Computed properties of In4Se (P-421c)

This crystal was built from In4S (P-421c; itself made from Pd4Se by substitution) by replacing S by Se.

Method
PBEsol: plane-wave DFT (GPAW), gave the structure

Computing times, on virtual CPUs of a shared server
Method | k-points | One run
PBEsol (GPAW) | 5×5×5 | 2.2 min on 2 CPUs
One run is the wall time to compute the 10-atom cell from scratch, at fixed geometry with those k-points, plus any analysis of its bands, orbitals and charges, which differs between methods.

A machine-learned potential finds that this structure, once disturbed, distorts and gains at least 46 meV per atom. The density of states is a broadened average over interpolated bands, and can be 20% or more from the value at the Fermi level itself.

Structure
The crystal is tetragonal, P-421c (No. 114), with a = 6.381 Å, c = 6.254 Å. Its sites are Se 2a (0, 0, 0); In 8e (0.405, 0.218, 0.132).

Properties
Formation energy (eV/atom): PBEsol gives −0.059
Volume per atom (Å³): PBEsol gives 25.47
Density of states at E_F (states/eV per atom): PBEsol gives 0.50

It has no band gap in PBEsol, and the states at the Fermi level are mainly In p, In s and Se p. The machine-learned potential PET-MAD-S 1.6 has no result, as it relaxes the parent to another structure.